RuRhNi3 (Cm)

RuRhNi3 was built from RuRhCo3 (Cm; itself made from Co by substitution) by replacing Co by Ni.

Structure relaxed by r2SCAN in the program VASP. Relaxed separately: the machine-learned potential PET-OMat-S.

Computing times, on virtual CPUs of a shared Intel Xeon server
Method | k-points | One run
r2SCAN (VASP) | 13×13×10 | not given
r2SCAN (GPAW) | 13×13×10 | 22 min on 8 CPUs
r2SCAN+rVV10 (VASP) | 13×13×10 | not given
PET-OMat-S | n/a | under 1 s on 1 CPU
One run is the wall time to compute the 5-atom cell from scratch, at fixed geometry with those k-points, plus any analysis of its bands, orbitals and charges, which differs between methods.

The properties listed below are for a state with no moment on Ni. The density of states is a broadened average over interpolated bands, and can be 20% or more from the value at the Fermi level itself.

The crystal is monoclinic (Cm). Its primitive cell in fractional coordinates:
a, b, c = 4.48, 4.48, 5.684 Å; α, β, γ = 130.64°, 130.64°, 47.25°
Ni 0.9959 0.9959 0.9992
Ni 0.8008 0.8008 0.1953
Ni 0.2049 0.2049 0.8088
Ru 0.5982 0.5982 0.3985
Rh 0.4002 0.4002 0.5983

At 0 K, PET-OMat-S finds no imaginary vibration in a supercell of 40 atoms. In r2SCAN it is unstable against its elements.

Method | Formation energy (eV/atom) | Volume per atom (Å³) | Bulk modulus (GPa) | Density of states within 0.4 eV of E_F (states/eV per atom)
r2SCAN | 0.083 | 11.78 | n/a | 1.39
PET-OMat-S | 0.052 | 12.05 | 224 | n/a

It has no band gap in r2SCAN, and the states at the Fermi level are mainly Ni d and Ru d.